Relaxed structures: Li3In

In Li3In, every In atom was replaced by Ga, Pd or Ag. Each began in the structure of Li3In, and the atoms and the lattice relaxed within its symmetry.

Li3In (I4/mmm), relaxed in PW91 (GPAW):
{"group": "I4/mmm", "cell": {"a": 4.16, "c": 8.593}, "sites": [["In", "2a", 0, 0, 0], ["Li", "2b", 0, 0, 0.5], ["Li", "4d", 0, 0.5, 0.25]]}

Li3In (I4/mmm), relaxed in r2SCAN (VASP):
{"group": "I4/mmm", "cell": {"a": 4.152, "c": 8.605}, "sites": [["In", "2a", 0, 0, 0], ["Li", "2b", 0, 0, 0.5], ["Li", "4d", 0, 0.5, 0.25]]}

Li3In (I4/mmm), relaxed in PBE (CP2K):
{"group": "I4/mmm", "cell": {"a": 4.194, "c": 8.634}, "sites": [["In", "2a", 0, 0, 0], ["Li", "2b", 0, 0, 0.5], ["Li", "4d", 0, 0.5, 0.25]]}

Li3Ga (Fm-3m), relaxed in PW91 (GPAW):
{"group": "Fm-3m", "cell": {"a": 6.381}, "sites": [["Ga", "4a", 0, 0, 0], ["Li", "4b", 0, 0, 0.5], ["Li", "8c", 0.25, 0.25, 0.25]]}

Li3Pd (I4/mmm), relaxed in PBEsol (VASP) (doubtful):
{"group": "I4/mmm", "cell": {"a": 4.033, "c": 6.979}, "sites": [["Li", "2b", 0, 0, 0.5], ["Li", "4d", 0, 0.5, 0.25], ["Pd", "2a", 0, 0, 0]]}

Li3Pd (I4/mmm), relaxed in PW91 (GPAW):
{"group": "I4/mmm", "cell": {"a": 4.117, "c": 7.017}, "sites": [["Li", "2b", 0, 0, 0.5], ["Li", "4d", 0, 0.5, 0.25], ["Pd", "2a", 0, 0, 0]]}

Li3Pd (I4/mmm), relaxed in r2SCAN (VASP):
{"group": "I4/mmm", "cell": {"a": 4.089, "c": 6.957}, "sites": [["Li", "2b", 0, 0, 0.5], ["Li", "4d", 0, 0.5, 0.25], ["Pd", "2a", 0, 0, 0]]}

Li3Ag (I4/mmm), relaxed in PBEsol (VASP):
{"group": "I4/mmm", "cell": {"a": 4.088, "c": 7.708}, "sites": [["Ag", "2a", 0, 0, 0], ["Li", "2b", 0, 0, 0.5], ["Li", "4d", 0, 0.5, 0.25]]}

Li3Ag (I4/mmm), relaxed in PW91 (GPAW):
{"group": "I4/mmm", "cell": {"a": 4.17, "c": 7.758}, "sites": [["Ag", "2a", 0, 0, 0], ["Li", "2b", 0, 0, 0.5], ["Li", "4d", 0, 0.5, 0.25]]}

Li3Ag (I4/mmm), relaxed in r2SCAN (VASP):
{"group": "I4/mmm", "cell": {"a": 4.155, "c": 7.737}, "sites": [["Ag", "2a", 0, 0, 0], ["Li", "2b", 0, 0, 0.5], ["Li", "4d", 0, 0.5, 0.25]]}

Li3Ag (I4/mmm), relaxed in PBE (CP2K):
{"group": "I4/mmm", "cell": {"a": 4.18, "c": 7.803}, "sites": [["Ag", "2a", 0, 0, 0], ["Li", "2b", 0, 0, 0.5], ["Li", "4d", 0, 0.5, 0.25]]}

Li3Pd (I4/mmm), held on the lattice of Li3In, relaxed in PBEsol (VASP):
{"group": "I4/mmm", "cell": {"a": 4.106, "c": 8.495}, "sites": [["Li", "2b", 0, 0, 0.5], ["Li", "4d", 0, 0.5, 0.25], ["Pd", "2a", 0, 0, 0]]}

Li3Pd (I4/mmm), held on the lattice of Li3In, relaxed in PW91 (GPAW):
{"group": "I4/mmm", "cell": {"a": 4.16, "c": 8.591}, "sites": [["Li", "2b", 0, 0, 0.5], ["Li", "4d", 0, 0.5, 0.25], ["Pd", "2a", 0, 0, 0]]}

Li3Pd (I4/mmm), held on the lattice of Li3In, relaxed in r2SCAN (VASP):
{"group": "I4/mmm", "cell": {"a": 4.151, "c": 8.605}, "sites": [["Li", "2b", 0, 0, 0.5], ["Li", "4d", 0, 0.5, 0.25], ["Pd", "2a", 0, 0, 0]]}

Li3Pd (I4/mmm), held on the lattice of Li3In, relaxed in PBE (CP2K):
{"group": "I4/mmm", "cell": {"a": 4.195, "c": 8.631}, "sites": [["Li", "2b", 0, 0, 0.5], ["Li", "4d", 0, 0.5, 0.25], ["Pd", "2a", 0, 0, 0]]}
